Relaxed structures: HfSn3S6Se2

One point defect at a time was put into HfSn3S6Se2: S vacancy (site 5 of 6); Se vacancy (site 2 of 2); Hf interstitial. The perfect cell has 24 atoms. Its lattice was held, and the atoms relaxed.

HfSn3S6Se2 (Pm), relaxed in r2SCAN+D3(BJ):
{"group": "Pm", "cell": {"a": 6.428, "b": 3.687, "c": 12.131, "beta": 90.45}, "sites": [["Hf", "1b", 0.3331, 0.5, 0.8745], ["S", "1a", 0.1715, 0, 0.757], ["S", "1a", 0.4953, 0, 0.9925], ["S", "1a", 0.5016, 0, 0.4947], ["S", "1a", 0.8332, 0, 0.2557], ["S", "1b", 0.6668, 0.5, 0.7562], ["S", "1b", 0.9979, 0.5, 0.9929], ["Se", "1b", 0.0024, 0.5, 0.5084], ["Se", "1b", 0.3314, 0.5, 0.2426], ["Sn", "1a", 0.1669, 0, 0.3755], ["Sn", "1a", 0.8325, 0, 0.8748], ["Sn", "1b", 0.6675, 0.5, 0.3751]]}

HfSn3S6Se2 (Pm), relaxed in rVV10:
{"group": "Pm", "cell": {"a": 6.574, "b": 3.745, "c": 11.988, "beta": 90.56}, "sites": [["Hf", "1b", 0.3357, 0.5, 0.8732], ["S", "1a", 0.1751, 0, 0.754], ["S", "1a", 0.4951, 0, 0.9952], ["S", "1a", 0.4993, 0, 0.4988], ["S", "1a", 0.8317, 0, 0.2517], ["S", "1b", 0.0071, 0.5, 0.9964], ["S", "1b", 0.6628, 0.5, 0.7526], ["Se", "1b", 0.3297, 0.5, 0.2368], ["Se", "1b", 0.9994, 0.5, 0.5147], ["Sn", "1a", 0.1647, 0, 0.3757], ["Sn", "1a", 0.8336, 0, 0.8757], ["Sn", "1b", 0.6657, 0.5, 0.375]]}

A neutral S vacancy (site 5 of 6) in HfSn3S6Se2 (Pm), 24-atom cell, relaxed in r2SCAN+D3(BJ):
23
Lattice="0 -7.3744 0 6.4276 -3.6872 -0.0254 -0.0472 3.6872 12.1312" pbc="T T T"
S 6.285 -9.137 0.048
S 6.285 -5.611 0.048
S 3.393 -3.687 0.137
Sn 1.65 -7.374 0.522
Sn 1.112 -3.687 1.449
Hf 4.398 -5.355 1.77
Hf 4.398 -2.02 1.77
S 2.1 -5.656 2.707
S 2.1 -1.718 2.707
S 5.262 -7.374 2.931
S 5.272 -3.687 3.2
Se 6.35 -5.543 6.005
Se 6.35 -1.831 6.005
S 3.127 -3.687 6.173
S 3.147 0 6.172
Sn 5.271 -7.374 7.628
Sn 2.07 -5.535 7.628
Sn 5.278 -3.687 7.607
Sn 2.07 -1.84 7.628
S 0.989 -3.687 9.096
S 0.996 0 9.077
Se 4.205 -5.516 9.237
Se 4.205 -1.858 9.237

A neutral S vacancy (site 5 of 6) in HfSn3S6Se2 (Pm), 24-atom cell, relaxed in rVV10:
23
Lattice="0 -7.4901 0 6.5739 -3.7451 -0.0315 -0.0604 3.7451 11.9881" pbc="T T T"
S 6.319 -9.222 -0.005
S 6.319 -5.759 -0.005
S 3.513 -3.745 0.127
Sn 1.527 -7.49 0.216
Sn 1.181 -3.745 1.415
Hf 4.502 -5.439 1.817
Hf 4.502 -2.051 1.817
S 2.164 -5.772 2.645
S 2.164 -1.718 2.645
S 5.346 -7.49 2.967
S 5.417 -3.745 3.241
Se 6.522 -9.344 5.886
Se 6.522 -5.636 5.886
S 3.236 0 6.045
S 3.204 -3.745 6.06
Sn 5.392 -7.49 7.539
Sn 2.137 -5.629 7.546
Sn 5.413 -3.745 7.525
Sn 2.137 -1.861 7.546
S 1.036 0 9.035
S 1.008 -3.745 9.062
Se 4.303 -5.596 9.199
Se 4.303 -1.894 9.199

A neutral Se vacancy (site 2 of 2) in HfSn3S6Se2 (Pm), 24-atom cell, spin-polarized, relaxed in r2SCAN+D3(BJ):
23
Lattice="0 -7.3744 0 6.4276 -3.6872 -0.0254 -0.0472 3.6872 12.1312" pbc="T T T"
S 6.384 -9.166 0.03
S 3.234 -7.334 0.041
S 6.386 -5.503 0.049
S 3.202 -3.647 0.091
Hf 4.255 -9.19 1.495
Sn 1.056 -7.335 1.462
Hf 4.252 -5.492 1.509
Sn 1.034 -3.644 1.525
S 5.29 -7.342 2.934
S 2.114 -5.505 2.939
S 5.312 -3.652 2.902
S 2.125 -1.786 2.939
Se 6.182 -2.186 5.978
Se -0.002 -1.907 6.019
S 3.197 -7.354 6.097
S 3.158 -3.749 6.203
Sn 5.407 -7.524 7.365
Sn 1.926 -5.547 7.368
Sn 2.136 -1.847 7.63
Sn 5.263 -3.894 8.043
S 1.042 -3.714 9.017
S 1.299 0.147 9.095
Se 4.273 -1.543 9.245

A neutral Se vacancy (site 2 of 2) in HfSn3S6Se2 (Pm), 24-atom cell, spin-polarized, relaxed in rVV10:
23
Lattice="0 -7.4901 0 6.5739 -3.7451 -0.0315 -0.0604 3.7451 11.9881" pbc="T T T"
S 6.51 -9.294 -0.022
S 3.354 -7.443 -0.017
S 6.509 -5.601 0.003
S 3.282 -3.702 0.076
Sn 1.106 -7.448 1.392
Hf 4.358 -9.348 1.468
Hf 4.349 -5.571 1.505
Sn 1.047 -3.693 1.54
S 5.379 -7.459 2.941
S 2.179 -5.603 2.94
S 5.43 -3.707 2.876
S 2.2 -1.793 2.941
Se 6.306 -2.241 5.846
Se -0.018 -1.93 5.896
S 3.245 -7.48 5.962
S 3.23 -3.822 6.098
Sn 5.506 -7.648 7.245
Sn 1.951 -5.644 7.268
Sn 2.166 -1.89 7.547
Sn 5.388 -3.94 7.997
S 1.045 -3.781 8.958
S 1.341 0.151 9.054
Se 4.35 -1.535 9.201

A neutral Hf interstitial in HfSn3S6Se2 (Pm), 24-atom cell, relaxed in r2SCAN+D3(BJ):
25
Lattice="0 -7.3744 0 6.4276 -3.6872 -0.0254 -0.0472 3.6872 12.1312" pbc="T T T"
Hf 1.041 -3.738 0.99
Sn 0.974 -7.425 1.239
Hf 4.284 -9.281 1.271
Hf 4.284 -5.568 1.271
S 5.43 -7.425 2.663
S 2.127 -5.5 2.653
S 5.24 -3.738 2.712
S 2.127 -1.975 2.653
Sn 1.237 -3.737 4.391
Se 6.331 -5.47 5.914
Se 6.331 -2.005 5.914
S 3.158 -0.05 6.041
S 3.258 -3.737 6.096
Sn 5.3 -7.425 7.484
Sn 2.107 -5.603 7.55
Sn 2.107 -1.872 7.55
Sn 5.341 -3.737 7.779
S 1.022 -3.737 8.953
S 1.089 -0.05 9.061
Se 4.223 -5.637 9.175
Se 4.223 -1.838 9.175
S 6.266 -5.544 11.899
S 6.266 -1.931 11.899
S 3.19 -0.05 11.946
S 3.223 -3.738 12.057

A neutral Hf interstitial in HfSn3S6Se2 (Pm), 24-atom cell, relaxed in rVV10:
25
Lattice="0 -7.4901 0 6.5739 -3.7451 -0.0315 -0.0604 3.7451 11.9881" pbc="T T T"
Hf 1.06 -3.796 0.93
Sn 0.983 -7.541 1.222
Hf 4.375 -9.42 1.256
Hf 4.375 -5.662 1.256
S 5.538 -7.541 2.633
S 2.186 -5.577 2.626
S 2.186 -2.015 2.626
S 5.32 -3.796 2.708
Sn 1.276 -3.796 4.372
Se 6.463 -5.515 5.786
Se 6.463 -2.078 5.786
S 3.215 -0.051 5.9
S 3.36 -3.796 5.987
Sn 5.414 -7.541 7.359
Sn 2.157 -5.691 7.462
Sn 2.157 -1.901 7.462
Sn 5.481 -3.796 7.771
S 1.038 -3.796 8.884
S 1.134 -0.051 9.026
Se 4.309 -5.747 9.125
Se 4.309 -1.845 9.125
S 6.37 -5.615 11.71
S 6.37 -1.977 11.71
S 3.242 -0.051 11.78
S 3.292 -3.796 11.874
